Computed properties of MgHg2WN4 (I-42m)

MgHg2WN4 was built from MgZn2WN4 (I-42m) by replacing Zn by Hg.

How was it computed?
r2SCAN: meta-GGA DFT (VASP), gave the structure
HSE06: hybrid DFT (VASP), at the r2SCAN geometry
PBEsol: plane-wave DFT (VASP), relaxed for itself

Computing times, on virtual CPUs of a shared Intel Xeon server
Method | k-points | One run
r2SCAN (VASP) | 10×10×10 | not given
r2SCAN (GPAW) | 10×10×10 | 15 min on 8 CPUs
PBEsol (VASP) | 10×10×10 | not given
MS-B86bl (VASP) | 10×10×10 | not given
mBJ (VASP) | 10×10×10 | not given
HSE06 (VASP) | 6×6×6 | not given
One run is the wall time to compute the 8-atom cell from scratch, at fixed geometry with those k-points, plus any analysis of its bands, orbitals and charges, which differs between methods.

Spin-orbit coupling is left out of the properties listed below, though the crystal holds Hg and W.

Where are the atoms?
The crystal is tetragonal (I-42m). Its primitive cell in POSCAR format:
MgHg2WN4
1.0
-2.4299 2.4299 5.08
2.4299 -2.4299 5.08
2.4299 2.4299 -5.08
N Mg Hg W
4 1 2 1
Direct
0.1697 0.6316 0
0.3684 0.3684 0.5381
0.6316 0.1697 0
0.8303 0.8303 0.4619
0 0 0
0.25 0.75 0.5
0.75 0.25 0.5
0.5 0.5 0

Mg has 4 N at 2.11 Å; Hg has 4 N at 2.30 Å; W has 4 N at 1.88 Å.

What does the calculation predict?
Property | r2SCAN | HSE06 | PBEsol
Band gap (eV) | 0.44 | 1.14 | 0.28
Formation energy (eV/atom) | −0.044 | n/a | −0.014
Volume per atom (Å³) | 15.00 | n/a | 14.79
Harmonic-mean electron mass (m_e) | 0.373 | n/a | n/a
Harmonic-mean hole mass (m_e) | 3.08 | n/a | n/a

In r2SCAN the gap is indirect; the valence edge is mainly N p; the conduction edge is mainly Hg s and N s. Local-orbital WC in the program SIESTA disagrees on the formation energy, giving −0.267 eV/atom.

What is known of its stability?
At 0 K, the machine-learned potential PET-MAD-S 1.6 finds no imaginary vibration in a supercell of 64 atoms.